Relaxed structures: HfZrGa6

One point defect at a time was put into HfZrGa6: Ga vacancy (next to 8 Ga and 4 Hf); Hf-on-Ga antisite (next to 8 Ga and 4 Zr); Ga vacancy (next to 8 Ga, 2 Hf and 2 Zr). The perfect cell has 32 atoms. Its lattice was held, and the atoms relaxed.

HfZrGa6 (P4/mmm), relaxed in PBEsol:
{"group": "P4/mmm", "cell": {"a": 4.018, "c": 8.262}, "sites": [["Ga", "1c", 0.5, 0.5, 0], ["Ga", "1d", 0.5, 0.5, 0.5], ["Ga", "4i", 0, 0.5, 0.2485], ["Hf", "1a", 0, 0, 0], ["Zr", "1b", 0, 0, 0.5]]}

A neutral Ga vacancy (next to 8 Ga and 4 Hf) in HfZrGa6 (P4/mmm), 32-atom cell, relaxed in r2SCAN:
{"group": "I4/mmm", "cell": {"a": 8.091, "c": 16.575}, "sites": [["Ga", "2a", 0, 0, 0], ["Ga", "4c", 0, 0.5, 0], ["Ga", "4d", 0, 0.5, 0.25], ["Ga", "4e", 0, 0, 0.2504], ["Ga", "16n", 0, 0.2385, 0.3807], ["Ga", "16n", 0, 0.2547, 0.1248], ["Hf", "8h", 0.2454, 0.2454, 0], ["Zr", "8f", 0.25, 0.25, 0.25]]}

A neutral Ga vacancy (next to 8 Ga and 4 Hf) in HfZrGa6 (P4/mmm), 32-atom cell, relaxed in PBEsol:
{"group": "I4/mmm", "cell": {"a": 8.035, "c": 16.524}, "sites": [["Ga", "2a", 0, 0, 0], ["Ga", "4c", 0, 0.5, 0], ["Ga", "4d", 0, 0.5, 0.25], ["Ga", "4e", 0, 0, 0.2497], ["Ga", "16n", 0, 0.2392, 0.3804], ["Ga", "16n", 0, 0.2546, 0.1248], ["Hf", "8h", 0.2459, 0.2459, 0], ["Zr", "8f", 0.25, 0.25, 0.25]]}

A neutral Hf-on-Ga antisite (next to 8 Ga and 4 Zr) in HfZrGa6 (P4/mmm), 32-atom cell, relaxed in r2SCAN:
{"group": "I4/mmm", "cell": {"a": 8.091, "c": 16.575}, "sites": [["Ga", "2a", 0, 0, 0], ["Ga", "4c", 0, 0.5, 0], ["Ga", "4d", 0, 0.5, 0.25], ["Ga", "4e", 0, 0, 0.253], ["Ga", "16n", 0, 0.243, 0.3772], ["Ga", "16n", 0, 0.2572, 0.1281], ["Hf", "2b", 0, 0, 0.5], ["Hf", "8f", 0.25, 0.25, 0.25], ["Zr", "8h", 0.2375, 0.2375, 0]]}

A neutral Hf-on-Ga antisite (next to 8 Ga and 4 Zr) in HfZrGa6 (P4/mmm), 32-atom cell, relaxed in PBEsol:
{"group": "I4/mmm", "cell": {"a": 8.035, "c": 16.524}, "sites": [["Ga", "2a", 0, 0, 0], ["Ga", "4c", 0, 0.5, 0], ["Ga", "4d", 0, 0.5, 0.25], ["Ga", "4e", 0, 0, 0.2523], ["Ga", "16n", 0, 0.2441, 0.3773], ["Ga", "16n", 0, 0.2564, 0.1277], ["Hf", "2b", 0, 0, 0.5], ["Hf", "8f", 0.25, 0.25, 0.25], ["Zr", "8h", 0.2381, 0.2381, 0]]}

A neutral Ga vacancy (next to 8 Ga, 2 Hf and 2 Zr) in HfZrGa6 (P4/mmm), 32-atom cell, relaxed in r2SCAN:
{"group": "Imm2", "cell": {"a": 8.091, "b": 8.091, "c": 16.575}, "sites": [["Ga", "2a", 0, 0, 0.126], ["Ga", "2a", 0, 0, 0.6262], ["Ga", "2a", 0, 0, 0.8739], ["Ga", "2b", 0, 0.5, 0.1282], ["Ga", "2b", 0, 0.5, 0.3739], ["Ga", "2b", 0, 0.5, 0.6237], ["Ga", "2b", 0, 0.5, 0.8741], ["Ga", "4d", 0, 0.2396, 0.2554], ["Ga", "4d", 0, 0.2408, 0.4943], ["Ga", "4d", 0, 0.2473, 0.7522], ["Ga", "4d", 0, 0.2478, 0.9979], ["Ga", "8e", 0.24, 0.2413, 0.3739], ["Ga", "8e", 0.25, 0.25, 0.1261], ["Hf", "4c", 0.2445, 0.5, 0.7472], ["Hf", "4c", 0.2478, 0.5, 0.2504], ["Zr", "4c", 0.2449, 0.5, 0.003], ["Zr", "4c", 0.2483, 0.5, 0.4995]]}

A neutral Ga vacancy (next to 8 Ga, 2 Hf and 2 Zr) in HfZrGa6 (P4/mmm), 32-atom cell, relaxed in PBEsol:
{"group": "Imm2", "cell": {"a": 8.035, "b": 8.035, "c": 16.524}, "sites": [["Ga", "2a", 0, 0, 0.1256], ["Ga", "2a", 0, 0, 0.6261], ["Ga", "2a", 0, 0, 0.8741], ["Ga", "2b", 0, 0.5, 0.1279], ["Ga", "2b", 0, 0.5, 0.3741], ["Ga", "2b", 0, 0.5, 0.6236], ["Ga", "2b", 0, 0.5, 0.8743], ["Ga", "4d", 0, 0.2393, 0.2551], ["Ga", "4d", 0, 0.2405, 0.4947], ["Ga", "4d", 0, 0.2472, 0.7522], ["Ga", "4d", 0, 0.2476, 0.9979], ["Ga", "8e", 0.2398, 0.2406, 0.3741], ["Ga", "8e", 0.25, 0.25, 0.1259], ["Hf", "4c", 0.2445, 0.5, 0.7473], ["Hf", "4c", 0.2474, 0.5, 0.2505], ["Zr", "4c", 0.2447, 0.5, 0.0029], ["Zr", "4c", 0.2479, 0.5, 0.4994]]}
